Relaxed structures: HfZrTi2O8

One point defect at a time was put into HfZrTi2O8: O interstitial; H interstitial. The perfect cell has 48 atoms. Its lattice was held, and the atoms relaxed.

A neutral O interstitial in HfZrTi2O8 (Pmm2), 48-atom cell, relaxed in PBEsol (doubtful: the cells may differ in a second way, such as a distortion that only some of them made, so their differences needn't come from the stated change):
49
Lattice="0 0 7.7785 0 -7.7486 3.8892 10.0963 0 -3.8892" pbc="T T T"
O 5.737 -0.05 -2.157
Ti 7.695 -0.16 -1.969
O 9.628 -0.018 -1.963
O 8.037 -3.951 -0.019
Ti 9.953 -3.762 -0.019
O 4.551 -1.815 -0.019
O 1.817 -0.023 -0.019
O 8.01 -0.046 -0.019
O 5.737 -3.902 1.721
Zr 5.147 -5.85 1.896
O 2.97 -5.821 1.93
Ti 7.696 -4.023 1.92
O 9.628 -3.896 1.927
Zr 5.146 -1.978 1.926
O 7.326 -1.969 1.92
O 2.974 -1.944 1.927
Ti 7.695 -0.16 1.931
O 9.628 -0.018 1.925
O 7.289 -5.837 2.006
O 5.737 -0.05 2.119
Ti 9.947 -7.654 3.87
O 4.529 -6.591 3.87
O 0.263 -5.835 3.87
Hf 2.358 -5.824 3.87
O 4.546 -5.098 3.87
O 1.816 -3.878 3.87
O 8.008 -3.875 3.87
Ti 9.947 -3.77 3.87
O 4.549 -2.146 3.87
O 0.238 -1.951 3.87
Hf 2.399 -1.959 3.87
O 1.841 -0.018 3.87
O 8.032 -0.008 3.87
O 7.289 -5.837 5.735
Zr 5.147 -5.85 5.845
O 2.97 -5.821 5.81
Ti 7.696 -4.023 5.821
O 9.628 -3.896 5.814
Zr 5.146 -1.978 5.814
O 7.326 -1.969 5.82
O 2.974 -1.944 5.814
O 5.737 -3.902 6.02
Ti 9.95 -7.66 7.76
O 4.545 -5.858 7.76
O 0.248 -5.834 7.76
Hf 2.383 -5.822 7.76
O 1.842 -3.88 7.76
O 0.239 -1.959 7.76
Hf 2.401 -1.937 7.76
